Relaxed structures: In2Al3B3N8

In In2Al3B3N8, every In atom was replaced by Sc or Y. Each began in the structure of In2Al3B3N8, and the atoms and the lattice relaxed within its symmetry.

In2Al3B3N8 (Pm), unstable to distortion according to a learned potential, relaxed in r2SCAN (VASP):
{"group": "Pm", "cell": {"a": 5.387, "b": 2.981, "c": 9.659, "beta": 90.12}, "sites": [["Al", "1a", 0.8421, 0, 0.9998], ["Al", "1b", 0.3123, 0.5, 0.9948], ["Al", "1b", 0.3169, 0.5, 0.4982], ["B", "1a", 0.1424, 0, 0.2569], ["B", "1a", 0.1588, 0, 0.7458], ["B", "1a", 0.8729, 0, 0.5103], ["In", "1b", 0.6627, 0.5, 0.2584], ["In", "1b", 0.6704, 0.5, 0.7378], ["N", "1a", 0.1361, 0, 0.4257], ["N", "1a", 0.1531, 0, 0.9116], ["N", "1a", 0.8982, 0, 0.1862], ["N", "1a", 0.9123, 0, 0.6679], ["N", "1b", 0.2826, 0.5, 0.1985], ["N", "1b", 0.2907, 0.5, 0.6922], ["N", "1b", 0.6529, 0.5, 0.9595], ["N", "1b", 0.6955, 0.5, 0.4764]]}

Y2Al3B3N8 (Pm), unstable to distortion according to a learned potential, relaxed in PBEsol (VASP):
{"group": "Pm", "cell": {"a": 5.583, "b": 3.047, "c": 9.546, "beta": 90.16}, "sites": [["Al", "1a", 0.8438, 0, 0.9983], ["Al", "1b", 0.3018, 0.5, 0.4971], ["Al", "1b", 0.3078, 0.5, 0.9968], ["B", "1a", 0.143, 0, 0.2556], ["B", "1a", 0.1638, 0, 0.7451], ["B", "1a", 0.8782, 0, 0.5124], ["N", "1a", 0.1249, 0, 0.4254], ["N", "1a", 0.1507, 0, 0.9118], ["N", "1a", 0.9074, 0, 0.1846], ["N", "1a", 0.9264, 0, 0.6651], ["N", "1b", 0.2801, 0.5, 0.2033], ["N", "1b", 0.2903, 0.5, 0.6946], ["N", "1b", 0.6484, 0.5, 0.9677], ["N", "1b", 0.683, 0.5, 0.4825], ["Y", "1b", 0.6712, 0.5, 0.2521], ["Y", "1b", 0.6792, 0.5, 0.7275]]}

Y2Al3B3N8 (Pm), held on the lattice of In2Al3B3N8, relaxed in r2SCAN (VASP):
{"group": "Pm", "cell": {"a": 5.387, "b": 2.981, "c": 9.659, "beta": 90.12}, "sites": [["Al", "1a", 0.8359, 0, 0.0021], ["Al", "1b", 0.3021, 0.5, 0.996], ["Al", "1b", 0.3063, 0.5, 0.502], ["B", "1a", 0.1474, 0, 0.2521], ["B", "1a", 0.1673, 0, 0.7438], ["B", "1a", 0.8739, 0, 0.5107], ["N", "1a", 0.1325, 0, 0.423], ["N", "1a", 0.1422, 0, 0.9097], ["N", "1a", 0.9047, 0, 0.1829], ["N", "1a", 0.9306, 0, 0.6593], ["N", "1b", 0.2791, 0.5, 0.1963], ["N", "1b", 0.2956, 0.5, 0.6955], ["N", "1b", 0.6432, 0.5, 0.9683], ["N", "1b", 0.6808, 0.5, 0.4852], ["Y", "1b", 0.6686, 0.5, 0.2583], ["Y", "1b", 0.6899, 0.5, 0.7348]]}

Y2Al3B3N8 (Pm), held on the lattice of In2Al3B3N8, relaxed in PBEsol (VASP):
{"group": "Pm", "cell": {"a": 5.385, "b": 2.965, "c": 9.665, "beta": 90.05}, "sites": [["Al", "1a", 0.8347, 0, 0.9983], ["Al", "1b", 0.3001, 0.5, 0.0034], ["Al", "1b", 0.3067, 0.5, 0.4979], ["B", "1a", 0.1486, 0, 0.7468], ["B", "1a", 0.1692, 0, 0.2564], ["B", "1a", 0.8721, 0, 0.4904], ["N", "1a", 0.1306, 0, 0.5778], ["N", "1a", 0.1408, 0, 0.0915], ["N", "1a", 0.9047, 0, 0.8168], ["N", "1a", 0.9323, 0, 0.3413], ["N", "1b", 0.2784, 0.5, 0.8018], ["N", "1b", 0.2972, 0.5, 0.3035], ["N", "1b", 0.6408, 0.5, 0.0324], ["N", "1b", 0.6841, 0.5, 0.515], ["Y", "1b", 0.6681, 0.5, 0.7416], ["Y", "1b", 0.6917, 0.5, 0.2651]]}
